NbIr4Al5 (P4/mmm)

The starting structure is a calculated one from the Alexandria database (agm006119709).

Method
We optimised the atoms and lattice with plane-wave r2SCAN in our DFT code, keeping the symmetry. For comparison we relaxed it with PBEsol (our DFT code) and the machine-learned potential PET-OMat-S.

Computing times, on virtual CPUs of a shared AMD EPYC server
Method | k-points | One run
r2SCAN (our DFT code) | 11×11×2 | 44 s on 1 CPU
r2SCAN (VASP) | 11×11×2 | not given
PBEsol (our DFT code) | 11×11×2 | 26 s on 1 CPU
MS-B86bl (VASP) | 11×11×2 | not given
r2SCAN+SOC (our DFT code) | 11×11×2 | 87 s on 1 CPU
HSE06 (our DFT code) | 10×10×2 | 47 s on 4 CPUs
PET-OMat-S | n/a | under 1 s on 1 CPU
PBEsol+DMFT (w2dynamics) | 12×12×2 | not given
One run is the wall time to compute the 10-atom cell from scratch, at fixed geometry with those k-points, plus any analysis of its bands, orbitals and charges, which differs between methods. DMFT's k-points and times are for primitive cells, which can have fewer atoms, and one run covers its bands and all the iterations of its loop.

The density of states is a broadened average over interpolated bands, and can be 20% or more from the value at the Fermi level itself.

Structure
Tetragonal, P4/mmm (No. 123), with a = 2.967 Å, c = 15.961 Å
Al 1d (1/2, 1/2, 1/2), 2h (1/2, 1/2, 0.1204), 2h (1/2, 1/2, 0.3098)
Nb 1a (0, 0, 0)
Ir 2g (0, 0, 0.2154), 2g (0, 0, 0.4056)

Stability
At 0 K, PBEsol finds no imaginary vibration at the zone centre.

Properties
Property | r2SCAN | PBEsol | PET-OMat-S
Formation energy (eV/atom) | −0.910 | −0.806 | −0.821
Volume per atom (Å³) | 14.05 | 13.95 | 14.35
Bulk modulus (GPa) | n/a | 218 | 202
Density of states at E_F (states/eV per atom) | 0.22 | 0.26 | n/a
Shear modulus (GPa) | n/a | 118 | 105
Debye temperature from elasticity (K) | n/a | 433 | 411
Highest phonon at Γ (cm⁻¹) | n/a | 445 | 423

It has no band gap in r2SCAN, and the states at the Fermi level are mainly Ir d and Nb d. It has none in HSE06 either. Dynamical mean-field theory (PBEsol+DMFT in w2dynamics; U = 3 eV and J = 0.48 eV on Nb d) describes the paramagnet at 600 K. Such results depend on U and J. The paramagnet is a Fermi liquid. It has a mass enhancement of 1.0 and no large unscreened d moment.